Relaxed structures: Ta2NbN3

In Ta2NbN3, every Nb atom was replaced by V or Mo. Each began in the structure of Ta2NbN3, and the atoms and the lattice relaxed within its symmetry.

Ta2NbN3 (P-6m2), relaxed in PBEsol (VASP):
{"group": "P-6m2", "cell": {"a": 2.929, "c": 8.605}, "sites": [["N", "1e", "2/3", "1/3", 0], ["N", "2i", "2/3", "1/3", 0.3327], ["Nb", "1b", 0, 0, 0.5], ["Ta", "2g", 0, 0, 0.167]]}

Ta2NbN3 (P-6m2), relaxed in LDA (ABINIT):
{"group": "P-6m2", "cell": {"a": 2.906, "c": 8.533}, "sites": [["N", "1e", "2/3", "1/3", 0], ["N", "2i", "2/3", "1/3", 0.3313], ["Nb", "1b", 0, 0, 0.5], ["Ta", "2g", 0, 0, 0.1666]]}

Ta2VN3 (P-6m2), relaxed in LDA (ABINIT):
{"group": "P-6m2", "cell": {"a": 2.847, "c": 8.288}, "sites": [["N", "1e", "2/3", "1/3", 0], ["N", "2i", "2/3", "1/3", 0.3448], ["Ta", "2g", 0, 0, 0.1732], ["V", "1b", 0, 0, 0.5]]}

Ta2VN3 (P-6m2), held on the lattice of Ta2NbN3, relaxed in PBEsol (VASP):
{"group": "P-6m2", "cell": {"a": 2.929, "c": 8.605}, "sites": [["N", "1e", "2/3", "1/3", 0], ["N", "2i", "2/3", "1/3", 0.3435], ["Ta", "2g", 0, 0, 0.1729], ["V", "1b", 0, 0, 0.5]]}

Ta2VN3 (P-6m2), held on the lattice of Ta2NbN3, relaxed in LDA (ABINIT):
{"group": "P-6m2", "cell": {"a": 2.906, "c": 8.533}, "sites": [["N", "1e", "2/3", "1/3", 0], ["N", "2i", "2/3", "1/3", 0.3432], ["Ta", "2g", 0, 0, 0.1728], ["V", "1b", 0, 0, 0.5]]}
